Relaxed structures: MoSTe

Sheets with different numbers of (100) layers were taken from layered MoSTe, stacked as in the bulk. Indices refer to the conventional cell of the ordered crystal (Cm). Each sheet stands free in vacuum, and its atoms and in-plane lattice relaxed.

MoSTe (Cm), relaxed in PBE+D3(BJ) (GPAW):
{"group": "Cm", "cell": {"a": 13.519, "b": 3.321, "c": 5.719, "beta": 101.43}, "sites": [["Mo", "2a", 0.0015, 0.5, 0.4858], ["Mo", "2a", 0.4992, 0.5, 0.0146], ["S", "2a", 0.1169, 0, 0.3874], ["S", "2a", 0.3843, 0.5, 0.2836], ["Te", "2a", 0.1396, 0.5, 0.9], ["Te", "2a", 0.3605, 0, 0.7627]]}

A sheet of MoSTe (Cm), 1 layer, relaxed in PBE+D3(BJ) (GPAW):
6
Lattice="5.7047 0 0 0 3.3242 0 0 0 16.698" pbc="T T F"
Te 0.963 1.662 6.483
S 3.792 0 6.806
Mo 5.626 0 8.345
Mo 2.931 1.662 8.345
S 3.792 0 9.884
Te 0.963 1.662 10.207

A sheet of MoSTe (Cm), 2 layers, relaxed in PBE+D3(BJ) (GPAW):
12
Lattice="5.7098 0 0 0 3.322 0 0 0 23.3228" pbc="T T F"
Te 0.98 1.661 6.459
S 3.819 0 6.773
Mo 5.646 0 8.321
Mo 2.958 1.661 8.308
S 3.806 0 9.856
Te 0.993 1.661 10.171
Te 5.304 0 13.145
S 2.449 1.661 13.459
Mo 1.578 0 14.992
Mo 4.275 1.661 15.006
S 2.436 1.661 16.535
Te 5.324 0 16.861
